Relaxed structures: Sr3In11

In Sr3In11, one Sr atom in 6 (12-fold site) was replaced by K or La. All runs used one cell of 28 atoms, in which the atoms and the lattice relaxed.

K substituting for Sr (12-fold site) in Sr3In11 (C2/m), 1 in 6, relaxed in PBEsol:
{"group": "C2/m", "cell": {"a": 12.183, "b": 14.286, "c": 9.731, "beta": 113.24}, "sites": [["In", "4i", 0.0008, 0.5, 0.7512], ["In", "4i", 0.1934, 0.5, 0.5941], ["In", "4i", 0.1935, 0.5, 0.0987], ["In", "8j", 0.1274, 0.1569, 0.3144], ["In", "8j", 0.1281, 0.1573, 0.8134], ["In", "8j", 0.2233, 0.3519, 0.8618], ["In", "8j", 0.2234, 0.3516, 0.3625], ["K", "2a", 0, 0, 0], ["Sr", "2c", 0, 0, 0.5], ["Sr", "4g", 0, 0.3089, 0], ["Sr", "4h", 0, 0.3101, 0.5]]}

K substituting for Sr (12-fold site) in Sr3In11 (C2/m), 1 in 6, relaxed in HSE06:
{"group": "C2/m", "cell": {"a": 12.271, "b": 14.587, "c": 9.879, "beta": 113.56}, "sites": [["In", "4i", 0.0016, 0.5, 0.7516], ["In", "4i", 0.1933, 0.5, 0.5931], ["In", "4i", 0.1935, 0.5, 0.0996], ["In", "8j", 0.1279, 0.1559, 0.3143], ["In", "8j", 0.129, 0.1565, 0.8138], ["In", "8j", 0.2231, 0.35, 0.8616], ["In", "8j", 0.2233, 0.3492, 0.3625], ["K", "2a", 0, 0, 0], ["Sr", "2c", 0, 0, 0.5], ["Sr", "4g", 0, 0.3082, 0], ["Sr", "4h", 0, 0.3093, 0.5]]}

La substituting for Sr (12-fold site) in Sr3In11 (C2/m), 1 in 6, relaxed in PBEsol:
{"group": "C2/m", "cell": {"a": 12.281, "b": 14.075, "c": 9.605, "beta": 113.0}, "sites": [["In", "4i", 0, 0.5, 0.75], ["In", "4i", 0.1968, 0.5, 0.5986], ["In", "4i", 0.198, 0.5, 0.098], ["In", "8j", 0.1245, 0.1553, 0.3114], ["In", "8j", 0.1258, 0.1568, 0.8136], ["In", "8j", 0.2231, 0.3512, 0.362], ["In", "8j", 0.2247, 0.3536, 0.8622], ["La", "2a", 0, 0, 0], ["Sr", "2c", 0, 0, 0.5], ["Sr", "4g", 0, 0.3122, 0], ["Sr", "4h", 0, 0.3111, 0.5]]}

La substituting for Sr (12-fold site) in Sr3In11 (C2/m), 1 in 6, relaxed in HSE06:
{"group": "C2/m", "cell": {"a": 12.43, "b": 14.31, "c": 9.711, "beta": 112.98}, "sites": [["In", "4i", 0.0002, 0.5, 0.2504], ["In", "4i", 0.2001, 0.5, 0.6019], ["In", "4i", 0.2008, 0.5, 0.0971], ["In", "8j", 0.1247, 0.1564, 0.3118], ["In", "8j", 0.1251, 0.157, 0.8129], ["In", "8j", 0.2235, 0.3512, 0.3619], ["In", "8j", 0.2255, 0.352, 0.8629], ["La", "2a", 0, 0, 0], ["Sr", "2c", 0, 0, 0.5], ["Sr", "4g", 0, 0.3132, 0], ["Sr", "4h", 0, 0.3122, 0.5]]}
